Relaxed structures: ZrTiSi4

In ZrTiSi4, every Ti atom was replaced by V, Nb or Ta. Each began in the structure of ZrTiSi4, and the atoms and the lattice relaxed within its symmetry.

ZrNbSi4 (F222), relaxed in PBEsol (GPAW):
{"group": "F222", "cell": {"a": 4.931, "b": 8.441, "c": 8.779}, "sites": [["Nb", "4b", 0, 0, 0.5], ["Si", "8f", 0, 0.1564, 0], ["Si", "8i", 0.25, 0.0954, 0.25], ["Zr", "4d", 0.25, 0.25, 0.75]]}
